CuAuSb (P4/nmm)

This crystal was derived from LiAuSb (F-43m) by rearranging the Li and Au atoms into a pattern of space group P4/nmm, then replacing Li by Mn, then replacing Mn by Cu.

The geometry is from LDA (420 eV cutoff) under symmetry constraints. Values from the machine-learned potential PET-OMat-S follow a separate relaxation.

Computing times, on virtual CPUs of a shared Intel Xeon (Granite Rapids) server
Method | k-points | One run
LDA | 7×7×3 | 1.8 min on 1 CPU
r2SCAN | 7×7×3 | 61 s on 1 CPU
PET-OMat-S | n/a | under 1 s on 1 CPU
One run is the wall time to compute the 12-atom cell from scratch, at fixed geometry with those k-points, plus any analysis of its bands, orbitals and charges, which differs between methods.

A machine-learned potential finds that this structure, once disturbed, distorts and gains at least 68 meV per atom. The density of states is a broadened average over interpolated bands, and can be 20% or more from the value at the Fermi level itself.

{"space_group": "P4/nmm (No. 129, origin choice 1)", "abc_angstrom": [4.54, 4.54, 5.616], "angles": [90, 90, 90], "sites": [["Cu", "2a", 0, 0, 0], ["Au", "2b", 0, 0, 0.5], ["Sb", "2c", 0.5, 0, 0.218]]}

Method | Formation energy (eV/atom) | Volume per atom (Å³) | Density of states within 0.4 eV of E_F (states/eV per atom)
LDA | 0.163 | 19.29 | 0.36
PET-OMat-S | 0.104 | 20.94 | n/a

It has no band gap in LDA.

At 0 K, LDA finds it unstable, with imaginary vibration at the zone centre (down to 66i cm⁻¹). In LDA it is unstable against its elements.